Relaxed structures: InGaSe2

In InGaSe2, one Ga atom in 8 (site 1 of 2) was replaced by Al or Cd. All runs used one cell of 32 atoms, in which the atoms and the lattice relaxed.

InGaSe2 (R3m), relaxed in r2SCAN+D3(BJ) (VASP):
{"group": "R3m", "cell": {"a": 3.885, "c": 49.46}, "sites": [["Ga", "3a", 0, 0, 0.4472], ["Ga", "3a", 0, 0, 0.4964], ["In", "3a", 0, 0, 0.0002], ["In", "3a", 0, 0, 0.944], ["Se", "3a", 0, 0, 0.0917], ["Se", "3a", 0, 0, 0.1852], ["Se", "3a", 0, 0, 0.5836], ["Se", "3a", 0, 0, 0.694]]}

InGaSe2 (R3m), relaxed in rev-vdW-DF2 (VASP):
{"group": "R3m", "cell": {"a": 3.923, "c": 49.174}, "sites": [["Ga", "3a", 0, 0, 0.5033], ["Ga", "3a", 0, 0, 0.5533], ["In", "3a", 0, 0, 0.0563], ["In", "3a", 0, 0, 0.9994], ["Se", "3a", 0, 0, 0.305], ["Se", "3a", 0, 0, 0.4172], ["Se", "3a", 0, 0, 0.8138], ["Se", "3a", 0, 0, 0.9094]]}

InGaSe2 (R3m), relaxed in vdW-DF2 (VASP):
{"group": "R3m", "cell": {"a": 4.11, "c": 50.664}, "sites": [["Ga", "3a", 0, 0, 0.5029], ["Ga", "3a", 0, 0, 0.5533], ["In", "3a", 0, 0, 0.0566], ["In", "3a", 0, 0, 0.9994], ["Se", "3a", 0, 0, 0.3062], ["Se", "3a", 0, 0, 0.4165], ["Se", "3a", 0, 0, 0.8143], ["Se", "3a", 0, 0, 0.9085]]}

Al substituting for Ga (site 1 of 2) in InGaSe2 (R3m), 1 in 8, relaxed in r2SCAN+D3(BJ) (VASP):
{"group": "R3m", "cell": {"a": 7.769, "c": 49.491}, "sites": [["Al", "3a", 0, 0, 0.4448], ["Ga", "3a", 0, 0, 0.495], ["Ga", "9b", 0.002, 0.501, 0.497], ["Ga", "9b", 0.1676, 0.3353, 0.7811], ["In", "3a", 0, 0, 0.0001], ["In", "3a", 0, 0, 0.944], ["In", "9b", 0, 0.5, 0.0001], ["In", "9b", 0.1667, 0.3333, 0.2773], ["Se", "3a", 0, 0, 0.0918], ["Se", "3a", 0, 0, 0.1853], ["Se", "3a", 0, 0, 0.5836], ["Se", "3a", 0, 0, 0.6939], ["Se", "9b", 0, 0.5, 0.6939], ["Se", "9b", 0.0016, 0.5008, 0.1854], ["Se", "9b", 0.1667, 0.3334, 0.9169], ["Se", "9b", 0.1674, 0.3347, 0.4251]]}

Al substituting for Ga (site 1 of 2) in InGaSe2 (R3m), 1 in 8, relaxed in rev-vdW-DF2 (VASP):
{"group": "R3m", "cell": {"a": 7.841, "c": 49.228}, "sites": [["Al", "3a", 0, 0, 0.0557], ["Ga", "3a", 0, 0, 0.0049], ["Ga", "9b", 0.002, 0.501, 0.0526], ["Ga", "9b", 0.1677, 0.3355, 0.3359], ["In", "3a", 0, 0, 0.4995], ["In", "3a", 0, 0, 0.5564], ["In", "9b", 0.1667, 0.3333, 0.8897], ["In", "9b", 0.1667, 0.3334, 0.8329], ["Se", "3a", 0, 0, 0.3137], ["Se", "3a", 0, 0, 0.4091], ["Se", "3a", 0, 0, 0.8052], ["Se", "3a", 0, 0, 0.9173], ["Se", "9b", 0, 0.5, 0.9173], ["Se", "9b", 0.0012, 0.5006, 0.4092], ["Se", "9b", 0.1667, 0.3334, 0.1385], ["Se", "9b", 0.1677, 0.3354, 0.647]]}

Al substituting for Ga (site 1 of 2) in InGaSe2 (R3m), 1 in 8, relaxed in vdW-DF2 (VASP):
{"group": "R3m", "cell": {"a": 8.21, "c": 50.741}, "sites": [["Al", "3a", 0, 0, 0.5564], ["Ga", "3a", 0, 0, 0.5058], ["Ga", "9b", 0.0036, 0.5018, 0.5525], ["Ga", "9b", 0.1681, 0.3361, 0.8355], ["In", "3a", 0, 0, 0.0566], ["In", "3a", 0, 0, 0.9994], ["In", "9b", 0.0002, 0.5001, 0.0565], ["In", "9b", 0.0002, 0.5001, 0.9994], ["Se", "3a", 0, 0, 0.3061], ["Se", "3a", 0, 0, 0.4164], ["Se", "3a", 0, 0, 0.8143], ["Se", "3a", 0, 0, 0.9086], ["Se", "9b", 0.0002, 0.5001, 0.4164], ["Se", "9b", 0.1667, 0.3334, 0.6395], ["Se", "9b", 0.168, 0.3359, 0.1478], ["Se", "9b", 0.1681, 0.3363, 0.2416]]}

Cd substituting for Ga (site 1 of 2) in InGaSe2 (R3m), 1 in 8, relaxed in r2SCAN+D3(BJ) (VASP):
{"group": "R3m", "cell": {"a": 7.844, "c": 48.737}, "sites": [["Cd", "3a", 0, 0, 0.4463], ["Ga", "3a", 0, 0, 0.4988], ["Ga", "9b", 0.0035, 0.5017, 0.4967], ["Ga", "9b", 0.0094, 0.5047, 0.4462], ["In", "3a", 0, 0, 0.0007], ["In", "3a", 0, 0, 0.9436], ["In", "9b", 0.0008, 0.5004, 0.0007], ["In", "9b", 0.0012, 0.5006, 0.9436], ["Se", "3a", 0, 0, 0.0932], ["Se", "3a", 0, 0, 0.1846], ["Se", "3a", 0, 0, 0.5835], ["Se", "3a", 0, 0, 0.694], ["Se", "9b", 0.0001, 0.5001, 0.6944], ["Se", "9b", 0.0002, 0.5001, 0.5831], ["Se", "9b", 0.169, 0.338, 0.5199], ["Se", "9b", 0.1748, 0.3495, 0.4236]]}

Cd substituting for Ga (site 1 of 2) in InGaSe2 (R3m), 1 in 8, relaxed in rev-vdW-DF2 (VASP):
{"group": "R3m", "cell": {"a": 7.917, "c": 48.507}, "sites": [["Cd", "3a", 0, 0, 0.0543], ["Ga", "3a", 0, 0, 0.0013], ["Ga", "9b", 0.1686, 0.3373, 0.3362], ["Ga", "9b", 0.1712, 0.3423, 0.3874], ["In", "3a", 0, 0, 0.4989], ["In", "3a", 0, 0, 0.5568], ["In", "9b", 0.1671, 0.3342, 0.8324], ["In", "9b", 0.1673, 0.3346, 0.8901], ["Se", "3a", 0, 0, 0.3144], ["Se", "3a", 0, 0, 0.4078], ["Se", "3a", 0, 0, 0.8051], ["Se", "3a", 0, 0, 0.9174], ["Se", "9b", 0.0046, 0.5023, 0.3124], ["Se", "9b", 0.016, 0.508, 0.4107], ["Se", "9b", 0.1667, 0.3334, 0.1379], ["Se", "9b", 0.1668, 0.3336, 0.2511]]}

Cd substituting for Ga (site 1 of 2) in InGaSe2 (R3m), 1 in 8, relaxed in vdW-DF2 (VASP):
{"group": "R3m", "cell": {"a": 8.29, "c": 50.243}, "sites": [["Cd", "3a", 0, 0, 0.5556], ["Ga", "3a", 0, 0, 0.5019], ["Ga", "9b", 0.1683, 0.3366, 0.8358], ["Ga", "9b", 0.1705, 0.341, 0.8871], ["In", "3a", 0, 0, 0.0568], ["In", "3a", 0, 0, 0.9989], ["In", "9b", 0.1671, 0.3341, 0.3325], ["In", "9b", 0.1671, 0.3343, 0.3903], ["Se", "3a", 0, 0, 0.3065], ["Se", "3a", 0, 0, 0.4164], ["Se", "3a", 0, 0, 0.8147], ["Se", "3a", 0, 0, 0.9072], ["Se", "9b", 0.0002, 0.5001, 0.3059], ["Se", "9b", 0.0044, 0.5022, 0.8131], ["Se", "9b", 0.0183, 0.5092, 0.9096], ["Se", "9b", 0.1669, 0.3338, 0.75]]}
